Relaxed structures: GeSi3O8

Biaxial strain was applied to GeSi3O8 in the (001) plane. Positive strain is tensile. Indices refer to the conventional cell of the ordered crystal (C2). On the tetragonal axes of the simpler crystal in which Si and Ge aren't told apart, (001) is of the type {001}. The atoms and the rest of the lattice relaxed, so that the only stress is the imposed one.

GeSi3O8 (C2), -0.75% biaxial strain in the (001) plane, relaxed in PBE (VASP):
{"group": "C2", "cell": {"a": 7.152, "b": 7.149, "c": 7.103, "beta": 90.26}, "sites": [["Ge", "2b", 0, 0.1977, 0.5], ["O", "4c", 0.0535, 0.3292, 0.299], ["O", "4c", 0.0737, 0.6779, 0.1752], ["O", "4c", 0.1669, 0.9381, 0.9235], ["O", "4c", 0.1897, 0.0532, 0.5595], ["Si", "2a", 0, 0.8046, 0], ["Si", "4c", 0.1964, 0.5004, 0.2474]]}

GeSi3O8 (C2), -1.5% biaxial strain in the (001) plane, relaxed in PBE (VASP):
{"group": "C2", "cell": {"a": 7.098, "b": 7.095, "c": 7.105, "beta": 90.23}, "sites": [["Ge", "2b", 0, 0.1955, 0.5], ["O", "4c", 0.051, 0.3268, 0.2975], ["O", "4c", 0.0697, 0.68, 0.1775], ["O", "4c", 0.1698, 0.9413, 0.9263], ["O", "4c", 0.1914, 0.0502, 0.5591], ["Si", "2a", 0, 0.8071, 0], ["Si", "4c", 0.1938, 0.5005, 0.247]]}

GeSi3O8 (C2), -2.25% biaxial strain in the (001) plane, relaxed in PBE (VASP):
{"group": "C2", "cell": {"a": 7.044, "b": 7.041, "c": 7.105, "beta": 90.21}, "sites": [["Ge", "2b", 0, 0.1933, 0.5], ["O", "4c", 0.0485, 0.3243, 0.2959], ["O", "4c", 0.0658, 0.6821, 0.1796], ["O", "4c", 0.1726, 0.9444, 0.9291], ["O", "4c", 0.1931, 0.0471, 0.5586], ["Si", "2a", 0, 0.8096, 0], ["Si", "4c", 0.1913, 0.5006, 0.2466]]}

GeSi3O8 (C2), -2.25% biaxial strain in the (001) plane, other dimensions held, relaxed in PBE (VASP):
{"group": "C2", "cell": {"a": 7.044, "b": 7.041, "c": 7.106, "beta": 90.28}, "sites": [["Ge", "2b", 0, 0.1934, 0.5], ["O", "4c", 0.0484, 0.3243, 0.2958], ["O", "4c", 0.0659, 0.6821, 0.1795], ["O", "4c", 0.1726, 0.9444, 0.929], ["O", "4c", 0.1931, 0.0471, 0.5586], ["Si", "2a", 0, 0.8097, 0], ["Si", "4c", 0.1914, 0.5005, 0.2466]]}
